Orthorhombic IrCo2Cu2Al from first principles

The starting structure is that of Al2Cu (I4/mcm), with 1/2 of the Al replaced by Co and 1/4 of the Al replaced by Ir in one ordered arrangement.

The geometry is from PBEsol (our DFT code, 420 eV cutoff) under symmetry constraints. Values from the hybrid HSE06 (our DFT code) and the machine-learned potential PET-OMat-S follow a separate relaxation.

Computing times, on virtual CPUs of a shared AMD EPYC server
Method | k-points | One run
PBEsol (our DFT code) | 10×10×10 | 2.1 min on 1 CPU
v2-sregTM (VASP) | 10×10×10 | not given
r2SCAN (VASP) | 10×10×10 | not given
HSE06 (our DFT code) | 8×8×8 | 2.5 min on 8 CPUs
PET-OMat-S | n/a | under 1 s on 1 CPU
PBEsol+DMFT (w2dynamics) | 10×10×10 | not given
One run is the wall time to compute the 6-atom cell from scratch, at fixed geometry with those k-points, plus any analysis of its bands, orbitals and charges, which differs between methods. DMFT's k-points and times are for primitive cells, which can have fewer atoms, and one run covers its bands and all the iterations of its loop.

A machine-learned potential finds that this structure, once disturbed, distorts and gains at least 125 meV per atom. HSE06 tends to make a metal's bands too wide and its moments too large, so a GGA is often nearer to measurement. The density of states is a broadened average over interpolated bands, and can be 20% or more from the value at the Fermi level itself. Bulk IrCo2Cu2Al was computed with parallel spins. At its relaxed geometry under PBEsol, the lower of two antiparallel starts ends within 15 meV per magnetic atom, so the true order is left open.

The crystal is orthorhombic (Imm2). Its primitive cell in JSON:
{"lattice_angstrom": [[3.9981, -2.4619, 1.0746], [3.9981, 2.4619, 1.0746], [-2.9241, 0.0, 2.9236]], "species": ["Al", "Co", "Co", "Cu", "Cu", "Ir"], "fractional": [[0.336, 0.336, 0.336], [0.6721, 0.6721, 0.6721], [0.163, 0.163, 0.663], [0.2503, 0.7482, 0.9992], [0.7482, 0.2503, 0.9992], [0.8305, 0.8305, 0.3305]]}

At 0 K, PBEsol finds it unstable, with imaginary vibration at the zone centre (down to 128i cm⁻¹). In PBEsol it is unstable against its elements.

Formation energy (eV/atom): PBEsol gives 0.052, PET-OMat-S gives 0.012
Spin moment per atom (μB): PBEsol gives 0.45, HSE06 gives 0.79
Volume per atom (Å³): PBEsol gives 12.17, PET-OMat-S gives 12.61
Density of states at E_F (states/eV per atom): PBEsol gives 1.04, HSE06 gives 0.28

It has no band gap in PBEsol, and the states at the Fermi level are mainly Co d. It has none in HSE06 either. Dynamical mean-field theory (PBEsol+DMFT in w2dynamics; U = 7.3 eV and J = 0.88 eV on Co d) describes the paramagnet at 600 K. Such results depend on U and J. The paramagnet is a Fermi liquid. It has a mass enhancement of 2.4 and unscreened d moments of up to 0.9 μB.